Relaxed structures: W2RuNi

In W2RuNi, every W atom was replaced by Nb, Mo or Ta. Each began in the structure of W2RuNi, and the atoms and the lattice relaxed within its symmetry.

W2RuNi (P4/mmm), relaxed in LDA (VASP):
{"group": "P4/mmm", "cell": {"a": 3.778, "c": 3.789}, "sites": [["Ni", "1a", 0, 0, 0], ["Ru", "1c", 0.5, 0.5, 0], ["W", "2e", 0, 0.5, 0.5]]}

W2RuNi (P4/mmm), relaxed in BEEF-vdW (VASP):
{"group": "P4/mmm", "cell": {"a": 3.846, "c": 3.862}, "sites": [["Ni", "1a", 0, 0, 0], ["Ru", "1c", 0.5, 0.5, 0], ["W", "2e", 0, 0.5, 0.5]]}

W2RuNi (P4/mmm), relaxed in r2SCAN+rVV10 (our DFT code):
{"group": "P4/mmm", "cell": {"a": 3.802, "c": 3.813}, "sites": [["Ni", "1a", 0, 0, 0], ["Ru", "1c", 0.5, 0.5, 0], ["W", "2e", 0, 0.5, 0.5]]}

Nb2RuNi (P4/mmm), relaxed in r2SCAN (our DFT code):
{"group": "P4/mmm", "cell": {"a": 4.01, "c": 3.702}, "sites": [["Nb", "2e", 0, 0.5, 0.5], ["Ni", "1a", 0, 0, 0], ["Ru", "1c", 0.5, 0.5, 0]]}

Nb2RuNi (P4/mmm), relaxed in PBEsol (our DFT code):
{"group": "P4/mmm", "cell": {"a": 3.977, "c": 3.694}, "sites": [["Nb", "2e", 0, 0.5, 0.5], ["Ni", "1a", 0, 0, 0], ["Ru", "1c", 0.5, 0.5, 0]]}

Nb2RuNi (P4/mmm), relaxed in BEEF-vdW (VASP):
{"group": "P4/mmm", "cell": {"a": 4.038, "c": 3.734}, "sites": [["Nb", "2e", 0, 0.5, 0.5], ["Ni", "1a", 0, 0, 0], ["Ru", "1c", 0.5, 0.5, 0]]}

Nb2RuNi (P4/mmm), relaxed in r2SCAN+rVV10 (our DFT code):
{"group": "P4/mmm", "cell": {"a": 3.998, "c": 3.694}, "sites": [["Nb", "2e", 0, 0.5, 0.5], ["Ni", "1a", 0, 0, 0], ["Ru", "1c", 0.5, 0.5, 0]]}

Nb2RuNi (P4/mmm), relaxed in HSE06 (our DFT code):
{"group": "P4/mmm", "cell": {"a": 3.996, "c": 3.681}, "sites": [["Nb", "2e", 0, 0.5, 0.5], ["Ni", "1a", 0, 0, 0], ["Ru", "1c", 0.5, 0.5, 0]]}

Mo2RuNi (P4/mmm), relaxed in BEEF-vdW (VASP):
{"group": "P4/mmm", "cell": {"a": 3.823, "c": 3.853}, "sites": [["Mo", "2e", 0, 0.5, 0.5], ["Ni", "1a", 0, 0, 0], ["Ru", "1c", 0.5, 0.5, 0]]}

Ta2RuNi (P4/mmm), unstable to distortion according to a learned potential, relaxed in PBEsol (our DFT code):
{"group": "P4/mmm", "cell": {"a": 4.003, "c": 3.661}, "sites": [["Ni", "1a", 0, 0, 0], ["Ru", "1c", 0.5, 0.5, 0], ["Ta", "2e", 0, 0.5, 0.5]]}

Ta2RuNi (P4/mmm), unstable to distortion according to a learned potential, relaxed in LDA (VASP):
{"group": "P4/mmm", "cell": {"a": 3.971, "c": 3.649}, "sites": [["Ni", "1a", 0, 0, 0], ["Ru", "1c", 0.5, 0.5, 0], ["Ta", "2e", 0, 0.5, 0.5]]}

Ta2RuNi (P4/mmm), unstable to distortion according to a learned potential, relaxed in BEEF-vdW (VASP):
{"group": "P4/mmm", "cell": {"a": 4.073, "c": 3.687}, "sites": [["Ni", "1a", 0, 0, 0], ["Ru", "1c", 0.5, 0.5, 0], ["Ta", "2e", 0, 0.5, 0.5]]}

Ta2RuNi (P4/mmm), unstable to distortion according to a learned potential, relaxed in r2SCAN+rVV10 (our DFT code):
{"group": "P4/mmm", "cell": {"a": 4.023, "c": 3.647}, "sites": [["Ni", "1a", 0, 0, 0], ["Ru", "1c", 0.5, 0.5, 0], ["Ta", "2e", 0, 0.5, 0.5]]}

Ta2RuNi (P4/mmm), unstable to distortion according to a learned potential, relaxed in HSE06 (our DFT code):
{"group": "P4/mmm", "cell": {"a": 4.046, "c": 3.624}, "sites": [["Ni", "1a", 0, 0, 0], ["Ru", "1c", 0.5, 0.5, 0], ["Ta", "2e", 0, 0.5, 0.5]]}

Nb2RuNi (P4/mmm), held on the lattice of W2RuNi, spin-polarized, relaxed in r2SCAN (our DFT code):
{"group": "P4/mmm", "cell": {"a": 3.811, "c": 3.824}, "sites": [["Nb", "2e", 0, 0.5, 0.5], ["Ni", "1a", 0, 0, 0], ["Ru", "1c", 0.5, 0.5, 0]]}

Nb2RuNi (P4/mmm), held on the lattice of W2RuNi, spin-polarized, relaxed in PBEsol (our DFT code):
{"group": "P4/mmm", "cell": {"a": 3.797, "c": 3.808}, "sites": [["Nb", "2e", 0, 0.5, 0.5], ["Ni", "1a", 0, 0, 0], ["Ru", "1c", 0.5, 0.5, 0]]}

Nb2RuNi (P4/mmm), held on the lattice of W2RuNi, spin-polarized, relaxed in BEEF-vdW (VASP):
{"group": "P4/mmm", "cell": {"a": 3.846, "c": 3.862}, "sites": [["Nb", "2e", 0, 0.5, 0.5], ["Ni", "1a", 0, 0, 0], ["Ru", "1c", 0.5, 0.5, 0]]}

Nb2RuNi (P4/mmm), held on the lattice of W2RuNi, spin-polarized, relaxed in r2SCAN+rVV10 (our DFT code):
{"group": "P4/mmm", "cell": {"a": 3.801, "c": 3.813}, "sites": [["Nb", "2e", 0, 0.5, 0.5], ["Ni", "1a", 0, 0, 0], ["Ru", "1c", 0.5, 0.5, 0]]}

Nb2RuNi (P4/mmm), held on the lattice of W2RuNi, spin-polarized, relaxed in HSE06 (our DFT code):
{"group": "P4/mmm", "cell": {"a": 3.797, "c": 3.815}, "sites": [["Nb", "2e", 0, 0.5, 0.5], ["Ni", "1a", 0, 0, 0], ["Ru", "1c", 0.5, 0.5, 0]]}
